Crystal record: CdAl2O4 (Pnma)

This crystal was modelled from BeAl2O4 (Pnma) by replacing Be by Cd.

We optimised the atoms and lattice with plane-wave PBE in VASP, keeping the symmetry. We then ran the hybrid HSE06 (VASP) and r2SCAN+rVV10 (VASP) on the result. For comparison we relaxed it with the machine-learned potential MACE-MPA-0.

Computing times, on virtual CPUs of a shared server
Method | k-points | One run
PBE (VASP) | 2×4×5 | 3.8 min on 2 CPUs
r2SCAN+rVV10 (VASP) | 2×4×5 | 9.1 min on 4 CPUs
HSE06 (VASP) | 1×2×3 | 7.1 min on 6 CPUs
MACE-MPA-0 | n/a | under 1 s on 1 CPU
One run is the wall time to compute the 28-atom cell from scratch, at fixed geometry with those k-points, plus any analysis of its bands, orbitals and charges, which differs between methods.

A machine-learned potential finds that this structure, once disturbed, distorts and gains at least 13 meV per atom.

Property | Method and value
Band gap (eV) | PBE gives 2.37, HSE06 gives 4.00, r2SCAN+rVV10 gives 2.95
Formation energy (eV/atom) | PBE gives −2.349, MACE-MPA-0 gives −2.494
Volume per atom (Å³) | PBE gives 10.88, MACE-MPA-0 gives 10.83
Bulk modulus (GPa) | MACE-MPA-0 gives 156
Harmonic-mean electron mass (m_e) | PBE gives 0.288
Harmonic-mean hole mass (m_e) | PBE gives 2.96

In PBE the gap is nearly direct; the valence edge is mainly O p; the conduction edge is mainly O s and Cd s.

At 0 K, MACE-MPA-0 finds it unstable, with imaginary vibration at the zone centre (down to 157i cm⁻¹).

data_CdAl2O4
_symmetry_space_group_name_H-M 'Pnma'
_symmetry_Int_Tables_number 62
_cell_length_a 9.196
_cell_length_b 6.391
_cell_length_c 5.185
_cell_angle_alpha 90
_cell_angle_beta 90
_cell_angle_gamma 90
loop_
_atom_site_label
_atom_site_fract_x
_atom_site_fract_y
_atom_site_fract_z
Cd1 0.3414 0.25 0.0092
O1 0.1135 0.0402 0.714
O2 0.1261 0.75 0.0843
O3 0.1105 0.25 0.1984
Al1 0.1774 0.25 0.5249
Al2 0 0 0

Cd has 4 O at 2.18 to 2.34 Å.